Relaxed structures: CaGa2As2

A uniaxial stress strained CaGa2As2 along [11-20]. Positive strain is tensile. Indices refer to the conventional cell of the ordered crystal (R-3m). The atoms and the rest of the lattice relaxed, so that the only stress is the imposed one.

CaGa2As2 (R-3m), relaxed in PBE+D3(BJ) (SIESTA):
{"group": "R-3m", "cell": {"a": 4.007, "c": 24.843}, "sites": [["As", "6c", 0, 0, 0.2579], ["Ca", "3a", 0, 0, 0], ["Ga", "6c", 0, 0, 0.4508]]}

CaGa2As2 (R-3m), -2% uniaxial strain along [11-20], relaxed in PBE (VASP):
{"group": "C2/m", "cell": {"a": 7.023, "b": 3.957, "c": 8.746, "beta": 105.04}, "sites": [["As", "4i", 0.2422, 0.5, 0.2293], ["Ca", "2a", 0, 0, 0], ["Ga", "4i", 0.0495, 0.5, 0.6463]]}

CaGa2As2 (R-3m), -1% uniaxial strain along [11-20], relaxed in PBE (VASP):
{"group": "C2/m", "cell": {"a": 7.009, "b": 3.998, "c": 8.734, "beta": 105.27}, "sites": [["As", "4i", 0.2427, 0.5, 0.2293], ["Ca", "2a", 0, 0, 0], ["Ga", "4i", 0.0492, 0.5, 0.6467]]}

CaGa2As2 (R-3m), +1% uniaxial strain along [11-20], relaxed in PBE (VASP):
{"group": "C2/m", "cell": {"a": 6.979, "b": 4.078, "c": 8.711, "beta": 105.74}, "sites": [["As", "4i", 0.2437, 0.5, 0.2293], ["Ca", "2a", 0, 0, 0], ["Ga", "4i", 0.0485, 0.5, 0.6474]]}

CaGa2As2 (R-3m), +2% uniaxial strain along [11-20], relaxed in PBE (VASP):
{"group": "C2/m", "cell": {"a": 6.964, "b": 4.119, "c": 8.7, "beta": 105.97}, "sites": [["As", "4i", 0.2443, 0.5, 0.2293], ["Ca", "2a", 0, 0, 0], ["Ga", "4i", 0.048, 0.5, 0.6478]]}

CaGa2As2 (R-3m), +2% uniaxial strain along [11-20], relaxed in r2SCAN (GPAW):
{"group": "C2/m", "cell": {"a": 6.888, "b": 4.074, "c": 8.636, "beta": 105.92}, "sites": [["As", "4i", 0.2448, 0.5, 0.2308], ["Ca", "2a", 0, 0, 0], ["Ga", "4i", 0.0476, 0.5, 0.6465]]}

CaGa2As2 (R-3m), +2% uniaxial strain along [11-20], relaxed in PBE+D3(BJ) (SIESTA):
{"group": "C2/m", "cell": {"a": 6.907, "b": 4.087, "c": 8.577, "beta": 106.16}, "sites": [["As", "4i", 0.2432, 0.5, 0.2264], ["Ca", "2a", 0, 0, 0], ["Ga", "4i", 0.0486, 0.5, 0.6483]]}

CaGa2As2 (R-3m), +2% uniaxial strain along [11-20], other dimensions held, relaxed in PBE (VASP):
{"group": "C2/m", "cell": {"a": 6.994, "b": 4.119, "c": 8.722, "beta": 105.5}, "sites": [["As", "4i", 0.2441, 0.5, 0.2296], ["Ca", "2a", 0, 0, 0], ["Ga", "4i", 0.049, 0.5, 0.6476]]}
